Relaxed structures: CuSn3O4

In CuSn3O4, one Sn atom in 12 (site 3 of 3) was replaced by Ga, Ag or Sb. All runs used one cell of 32 atoms, in which the atoms and the lattice relaxed.

CuSn3O4 (P4mm), relaxed in rev-vdW-DF2 (VASP):
{"group": "P4mm", "cell": {"a": 3.847, "c": 9.006}, "sites": [["Cu", "1a", 0, 0, 0.4319], ["O", "2c", 0, 0.5, 0.0056], ["O", "2c", 0, 0.5, 0.4718], ["Sn", "1a", 0, 0, 0.8776], ["Sn", "1b", 0.5, 0.5, 0.1372], ["Sn", "1b", 0.5, 0.5, 0.5985]]}

Ga substituting for Sn (site 3 of 3) in CuSn3O4 (P4mm), 1 in 12, relaxed in rev-vdW-DF2 (VASP):
{"group": "I4mm", "cell": {"a": 7.751, "c": 17.655}, "sites": [["Cu", "8c", 0.2497, 0.2497, 0.0348], ["Ga", "2a", 0, 0, 0.7222], ["O", "8d", 0, 0.2418, 0.7424], ["O", "8d", 0, 0.2491, 0.5177], ["O", "8d", 0, 0.2497, 0.0152], ["O", "8d", 0, 0.2523, 0.2428], ["Sn", "2a", 0, 0, 0.174], ["Sn", "2a", 0, 0, 0.4542], ["Sn", "2a", 0, 0, 0.9508], ["Sn", "4b", 0, 0.5, 0.1735], ["Sn", "4b", 0, 0.5, 0.4521], ["Sn", "8c", 0.2435, 0.2435, 0.309]]}

Ag substituting for Sn (site 3 of 3) in CuSn3O4 (P4mm), 1 in 12, relaxed in rev-vdW-DF2 (VASP):
{"group": "I4mm", "cell": {"a": 7.708, "c": 17.398}, "sites": [["Ag", "2a", 0, 0, 0.6666], ["Cu", "8c", 0.2495, 0.2495, 0.5392], ["O", "8d", 0, 0.2447, 0.2432], ["O", "8d", 0, 0.2475, 0.5185], ["O", "8d", 0, 0.2501, 0.0178], ["O", "8d", 0, 0.264, 0.7466], ["Sn", "2a", 0, 0, 0.1781], ["Sn", "2a", 0, 0, 0.4509], ["Sn", "2a", 0, 0, 0.9526], ["Sn", "4b", 0, 0.5, 0.1791], ["Sn", "4b", 0, 0.5, 0.4522], ["Sn", "8c", 0.246, 0.246, 0.807]]}

Sb substituting for Sn (site 3 of 3) in CuSn3O4 (P4mm), 1 in 12, relaxed in rev-vdW-DF2 (VASP) (doubtful):
{"group": "I4mm", "cell": {"a": 7.741, "c": 17.819}, "sites": [["Cu", "8c", 0.2496, 0.2496, 0.0351], ["O", "8d", 0, 0.2408, 0.7422], ["O", "8d", 0, 0.2494, 0.5174], ["O", "8d", 0, 0.25, 0.0161], ["O", "8d", 0, 0.2541, 0.246], ["Sb", "2a", 0, 0, 0.6859], ["Sn", "2a", 0, 0, 0.1787], ["Sn", "2a", 0, 0, 0.454], ["Sn", "2a", 0, 0, 0.9521], ["Sn", "4b", 0, 0.5, 0.1765], ["Sn", "4b", 0, 0.5, 0.4531], ["Sn", "8c", 0.2474, 0.2474, 0.3108]]}
